Relaxed structures: MgSn5O6

In a sheet of MgSn5O6, a fraction x of the Sn atoms was replaced by Ge. Every composition used one cell of 12 atoms with 5 of these sites, and the atoms and the in-plane lattice relaxed.

A sheet of MgSn5O6, relaxed in PBEsol (VASP):
12
Lattice="5.3993 0 0 -2.6996 8.0835 0 0 0 15.3441" pbc="T T F"
Sn 0 2.624 6.498
Sn 2.7 5.45 6.498
Mg 0 8.079 7.26
O 1.35 4.037 7.582
O 4.049 4.037 7.582
O 1.34 1.359 7.71
O 4.06 1.359 7.71
O -1.36 6.715 7.71
O 1.36 6.715 7.71
Sn 2.7 2.759 8.806
Sn 0 5.315 8.806
Sn 2.7 8.079 8.872

A sheet of MgSn4GeO6, unstable to distortion according to a learned potential, relaxed in PBEsol (VASP):
12
Lattice="5.3474 0 0 -2.6737 7.9897 0 0 0 15.3656" pbc="T T F"
Sn 0 2.589 6.446
Sn 2.674 5.433 6.524
Mg 0 7.966 7.29
O 1.366 3.962 7.549
O 3.982 3.962 7.549
O 1.347 1.374 7.685
O 4 1.374 7.685
O -1.348 6.628 7.804
O 1.348 6.628 7.804
Ge 2.674 2.723 8.584
Sn 0 0.056 8.921
Sn 0 5.184 8.852

A sheet of MgSn2Ge3O6, unstable to distortion according to a learned potential, relaxed in PBEsol (VASP):
12
Lattice="5.2448 0 0 -2.6224 7.8313 0 0 0 15.3001" pbc="T T F"
Ge 0 2.622 6.644
Ge 2.622 5.2 6.644
Mg 0 7.827 7.049
O 1.254 1.315 7.577
O 3.99 1.315 7.577
O -1.368 6.507 7.577
O 1.368 6.507 7.577
O 1.311 3.911 7.692
O 3.934 3.911 7.692
Ge 2.622 7.827 8.565
Sn 2.622 2.581 8.846
Sn 0 5.24 8.846

A sheet of MgSnGe4O6, unstable to distortion according to a learned potential, relaxed in PBEsol (VASP):
12
Lattice="5.1994 0 0 -2.5997 7.7658 0 0 0 15.2674" pbc="T T F"
Ge 0 2.586 6.579
Ge 2.6 5.194 6.663
Mg 0 7.739 7.066
O 1.257 1.328 7.518
O 3.942 1.328 7.518
O 1.331 3.853 7.659
O 3.869 3.853 7.659
O -1.353 6.446 7.666
O 1.353 6.446 7.666
Ge 0 0.046 8.599
Ge 2.6 2.586 8.599
Sn 0 5.131 8.891

A sheet of MgGe5O6, unstable to distortion according to a learned potential, relaxed in PBEsol (VASP):
12
Lattice="5.1513 0 0 -2.5756 7.7175 0 0 0 15.2346" pbc="T T F"
Ge 0 2.549 6.604
Ge 2.576 5.159 6.604
Mg 0 7.713 7.069
O 1.251 1.327 7.607
O 3.9 1.327 7.607
O 1.288 3.854 7.627
O 3.863 3.854 7.627
O -1.325 6.381 7.607
O 1.325 6.381 7.607
Ge 2.576 2.606 8.645
Ge 0 5.102 8.645
Ge 2.576 7.713 8.63
